Computed properties of Co5Pt3SiGe3 (P3m1)

Co5Pt3SiGe3 was modelled from Co5Ni3SiGe3 (P3m1; itself made from Co2Ge by substitution) by replacing Ni by Pt.

Method
Structure relaxed by PBEsol in the program VASP. Relaxed separately: the machine-learned potential MACE-MPA-0.

Computing times, on virtual CPUs of a shared server
Method | k-points | One run
PBEsol (VASP) | 9×9×3 | 3.9 min on 16 CPUs
MACE-MPA-0 | n/a | under 1 s on 1 CPU
One run is the wall time to compute the 12-atom cell from scratch, at fixed geometry with those k-points, plus any analysis of its bands, orbitals and charges, which differs between methods.

A machine-learned potential finds that this structure, once disturbed, distorts and gains at least 42 meV per atom. The density of states is a broadened average over interpolated bands, and can be 20% or more from the value at the Fermi level itself. The spins were started parallel, and another order may lie lower.

Structure
data_Co5Pt3SiGe3
_symmetry_space_group_name_H-M 'P3m1'
_symmetry_Int_Tables_number 156
_cell_length_a 3.972
_cell_length_b 3.972
_cell_length_c 11.117
_cell_angle_alpha 90
_cell_angle_beta 90
_cell_angle_gamma 120
loop_
_atom_site_label
_atom_site_fract_x
_atom_site_fract_y
_atom_site_fract_z
Si1 0 0 0.8686
Co1 0 0 0.0895
Co2 0 0 0.647
Co3 0.3333 0.6667 0.7468
Co4 0.3333 0.6667 0.5218
Co5 0.6667 0.3333 0.854
Pt1 0.3333 0.6667 0.2269
Pt2 0.3333 0.6667 0.9717
Pt3 0.6667 0.3333 0.3684
Ge1 0.6667 0.3333 0.1267
Ge2 0 0 0.4372
Ge3 0.6667 0.3333 0.6414

Properties
Property | PBEsol | MACE-MPA-0
Formation energy (eV/atom) | −0.285 | −0.244
Spin moment per atom (μB) | 0.14 | n/a
Volume per atom (Å³) | 12.66 | 13.26
Bulk modulus (GPa) | n/a | 187
Density of states within 0.4 eV of E_F (states/eV per atom) | 0.80 | n/a

It has no band gap in PBEsol, and the states at the Fermi level are mainly Co d.

Stability
At 0 K, MACE-MPA-0 finds it unstable, with imaginary vibration in a supercell of 48 atoms (down to 32i cm⁻¹).